Relaxed structures: WMoGe2Si2

One point defect at a time was put into WMoGe2Si2: Mo vacancy; Si-on-Mo antisite. The perfect cell has 24 atoms. Its lattice was held, and the atoms relaxed.

WMoGe2Si2 (P4/mmm), relaxed in r2SCAN:
{"group": "P4/mmm", "cell": {"a": 3.263, "c": 8.004}, "sites": [["Ge", "2h", 0.5, 0.5, 0.1662], ["Mo", "1a", 0, 0, 0], ["Si", "2g", 0, 0, 0.3403], ["W", "1d", 0.5, 0.5, 0.5]]}

WMoGe2Si2 (P4/mmm), relaxed in r2SCAN+SOC:
{"group": "P4/mmm", "cell": {"a": 3.263, "c": 8.003}, "sites": [["Ge", "2h", 0.5, 0.5, 0.1663], ["Mo", "1a", 0, 0, 0], ["Si", "2g", 0, 0, 0.3403], ["W", "1d", 0.5, 0.5, 0.5]]}

A neutral Mo vacancy in WMoGe2Si2 (P4/mmm), 24-atom cell, relaxed in r2SCAN:
{"group": "I4/mmm", "cell": {"a": 6.526, "c": 16.008}, "sites": [["Ge", "16m", 0.2449, 0.2449, 0.0818], ["Mo", "2b", 0, 0, 0.5], ["Mo", "4c", 0, 0.5, 0], ["Si", "4e", 0, 0, 0.1741], ["Si", "4e", 0, 0, 0.3323], ["Si", "8g", 0, 0.5, 0.1692], ["W", "8f", 0.25, 0.25, 0.25]]}

A neutral Mo vacancy in WMoGe2Si2 (P4/mmm), 24-atom cell, relaxed in PBEsol:
{"group": "I4/mmm", "cell": {"a": 6.495, "c": 16.016}, "sites": [["Ge", "16m", 0.2439, 0.2439, 0.0817], ["Mo", "2b", 0, 0, 0.5], ["Mo", "4c", 0, 0.5, 0], ["Si", "4e", 0, 0, 0.1738], ["Si", "4e", 0, 0, 0.333], ["Si", "8g", 0, 0.5, 0.1689], ["W", "8f", 0.25, 0.25, 0.25]]}

A neutral Mo vacancy in WMoGe2Si2 (P4/mmm), 24-atom cell, relaxed in r2SCAN+SOC:
{"group": "I4/mmm", "cell": {"a": 6.526, "c": 16.005}, "sites": [["Ge", "16m", 0.2449, 0.2449, 0.0818], ["Mo", "2b", 0, 0, 0.5], ["Mo", "4c", 0, 0.5, 0], ["Si", "4e", 0, 0, 0.174], ["Si", "4e", 0, 0, 0.3324], ["Si", "8g", 0, 0.5, 0.1691], ["W", "8f", 0.25, 0.25, 0.25]]}

A neutral Si-on-Mo antisite in WMoGe2Si2 (P4/mmm), 24-atom cell, relaxed in r2SCAN:
{"group": "I4/mmm", "cell": {"a": 6.526, "c": 16.008}, "sites": [["Ge", "16m", 0.2462, 0.2462, 0.4159], ["Mo", "2b", 0, 0, 0.5], ["Mo", "4c", 0, 0.5, 0], ["Si", "2a", 0, 0, 0], ["Si", "4e", 0, 0, 0.1728], ["Si", "4e", 0, 0, 0.3302], ["Si", "8g", 0, 0.5, 0.1699], ["W", "8f", 0.25, 0.25, 0.25]]}

A neutral Si-on-Mo antisite in WMoGe2Si2 (P4/mmm), 24-atom cell, relaxed in PBEsol:
{"group": "I4/mmm", "cell": {"a": 6.495, "c": 16.016}, "sites": [["Ge", "16m", 0.2462, 0.2462, 0.4158], ["Mo", "2b", 0, 0, 0.5], ["Mo", "4c", 0, 0.5, 0], ["Si", "2a", 0, 0, 0], ["Si", "4e", 0, 0, 0.1723], ["Si", "4e", 0, 0, 0.3303], ["Si", "8g", 0, 0.5, 0.1697], ["W", "8f", 0.25, 0.25, 0.25]]}

A neutral Si-on-Mo antisite in WMoGe2Si2 (P4/mmm), 24-atom cell, relaxed in r2SCAN+SOC:
{"group": "I4/mmm", "cell": {"a": 6.526, "c": 16.005}, "sites": [["Ge", "16m", 0.2462, 0.2462, 0.4159], ["Mo", "2b", 0, 0, 0.5], ["Mo", "4c", 0, 0.5, 0], ["Si", "2a", 0, 0, 0], ["Si", "4e", 0, 0, 0.1727], ["Si", "4e", 0, 0, 0.3303], ["Si", "8g", 0, 0.5, 0.1699], ["W", "8f", 0.25, 0.25, 0.25]]}
